Relaxed structures: HfSn3O8

Hydrostatic pressure was applied to HfSn3O8. The atoms and the lattice relaxed at each pressure.

HfSn3O8 (P2), at 3 GPa, relaxed in r2SCAN (VASP):
{"group": "P2", "cell": {"a": 4.778, "b": 5.7, "c": 5.204, "beta": 90.7}, "sites": [["Hf", "1c", 0.5, 0.9282, 0], ["O", "2e", 0.2239, 0.1427, 0.1726], ["O", "2e", 0.2348, 0.353, 0.675], ["O", "2e", 0.2708, 0.8544, 0.6715], ["O", "2e", 0.2722, 0.6441, 0.1701], ["Sn", "1a", 0, 0.4212, 0], ["Sn", "1b", 0, 0.0818, 0.5], ["Sn", "1d", 0.5, 0.5803, 0.5]]}

HfSn3O8 (P2), at 3 GPa, relaxed in PBEsol (VASP):
{"group": "P2", "cell": {"a": 4.795, "b": 5.684, "c": 5.196, "beta": 90.86}, "sites": [["Hf", "1c", 0.5, 0.9321, 0], ["O", "2e", 0.224, 0.1445, 0.1739], ["O", "2e", 0.237, 0.3496, 0.6775], ["O", "2e", 0.2706, 0.8517, 0.6737], ["O", "2e", 0.2722, 0.6477, 0.1704], ["Sn", "1a", 0, 0.4241, 0], ["Sn", "1b", 0, 0.0792, 0.5], ["Sn", "1d", 0.5, 0.5778, 0.5]]}

HfSn3O8 (P2), at 6 GPa, relaxed in r2SCAN (VASP):
{"group": "P2", "cell": {"a": 4.764, "b": 5.664, "c": 5.179, "beta": 90.77}, "sites": [["Hf", "1c", 0.5, 0.9303, 0], ["O", "2e", 0.2244, 0.1444, 0.1737], ["O", "2e", 0.2363, 0.3511, 0.6763], ["O", "2e", 0.2698, 0.8524, 0.6723], ["O", "2e", 0.2713, 0.6459, 0.1708], ["Sn", "1a", 0, 0.4228, 0], ["Sn", "1b", 0, 0.0804, 0.5], ["Sn", "1d", 0.5, 0.5788, 0.5]]}

HfSn3O8 (P2), at 6 GPa, relaxed in PBEsol (VASP):
{"group": "P2", "cell": {"a": 4.788, "b": 5.637, "c": 5.165, "beta": 91.0}, "sites": [["Hf", "1c", 0.5, 0.9359, 0], ["O", "2e", 0.2242, 0.147, 0.1758], ["O", "2e", 0.2392, 0.3466, 0.6798], ["O", "2e", 0.2694, 0.8487, 0.6751], ["O", "2e", 0.2714, 0.6504, 0.1715], ["Sn", "1a", 0, 0.4268, 0], ["Sn", "1b", 0, 0.0767, 0.5], ["Sn", "1d", 0.5, 0.5752, 0.5]]}

HfSn3O8 (P2), at 12 GPa, relaxed in r2SCAN (VASP):
{"group": "P2", "cell": {"a": 4.749, "b": 5.586, "c": 5.127, "beta": 90.96}, "sites": [["Hf", "1c", 0.5, 0.9361, 0], ["O", "2e", 0.2249, 0.1484, 0.1766], ["O", "2e", 0.2396, 0.3464, 0.6798], ["O", "2e", 0.2678, 0.8478, 0.6744], ["O", "2e", 0.2698, 0.6502, 0.1726], ["Sn", "1a", 0, 0.4269, 0], ["Sn", "1b", 0, 0.0766, 0.5], ["Sn", "1d", 0.5, 0.575, 0.5]]}

HfSn3O8 (P2), at 12 GPa, relaxed in PBEsol (VASP):
{"group": "P2", "cell": {"a": 4.799, "b": 5.516, "c": 5.096, "beta": 91.43}, "sites": [["Hf", "1c", 0.5, 0.948, 0], ["O", "2e", 0.2238, 0.1537, 0.1819], ["O", "2e", 0.2455, 0.3377, 0.6877], ["O", "2e", 0.2672, 0.8407, 0.6797], ["O", "2e", 0.2698, 0.6582, 0.175], ["Sn", "1a", 0, 0.4348, 0], ["Sn", "1b", 0, 0.069, 0.5], ["Sn", "1d", 0.5, 0.5676, 0.5]]}
